Computed properties of Sn2Se3Te (Pm)

The starting structure is a calculated one from the Open Quantum Materials Database.

Method
Structure relaxed by HSE06+D3 in the program VASP. Also run on that structure: r2SCAN+D3(BJ)-ATM+SOC (our DFT code) and mBEEF (VASP). Relaxed separately: r2SCAN+D3(BJ) (our DFT code).

Computing times, on virtual CPUs of a shared AMD EPYC server
Method | k-points | One run
HSE06+D3 (VASP) | 3×5×3 | not given
r2SCAN+D3(BJ) (our DFT code) | 6×9×5 | 2.1 min on 1 CPU
r2SCAN+D3(BJ)-ATM+SOC (our DFT code) | 6×9×5 | 3.8 min on 2 CPUs
mBEEF (VASP) | 6×9×5 | not given
One run is the wall time to compute the 6-atom cell from scratch, at fixed geometry with those k-points, plus any analysis of its bands, orbitals and charges, which differs between methods. Semilocal runs correct the energies, forces and stresses of HSE06+D3 (VASP) for a coarse k-mesh, and a single run's time leaves them out.

HSE06+D3 (VASP): In tests on layered crystals, this functional mostly had a layer's own lattice within 1%, but put the layers 2 to 3% too far apart. mBEEF is a meta-GGA that was fitted to molecules, solids and adsorption together. mBEEF typically makes a semiconductor's gap 0.5 eV too narrow. The HSE06+D3 k-mesh is coarse, which can put its gap about 0.05 eV off.

Structure
{"space_group": "Pm (No. 6)", "abc_angstrom": [6.455, 3.893, 6.718], "angles": [90, 90.07, 90], "sites": [["Se", "1a", 0.7543, 0, 0.3279], ["Se", "1b", 0.7582, 0.5, 0.8319], ["Se", "1b", 0.2344, 0.5, 0.1677], ["Sn", "1a", 0.9991, 0, 0.0003], ["Sn", "1b", 0.9931, 0.5, 0.4945], ["Te", "1a", 0.2717, 0, 0.6619]]}

Properties
Band gap (eV): HSE06+D3 gives 0.48, r2SCAN+D3(BJ) gives 0.13, r2SCAN+D3(BJ)-ATM+SOC gives 0.15, mBEEF gives 0.24
Formation energy (eV/atom): r2SCAN+D3(BJ) gives −0.350
Volume per atom (Å³): HSE06+D3 gives 28.14, r2SCAN+D3(BJ) gives 27.94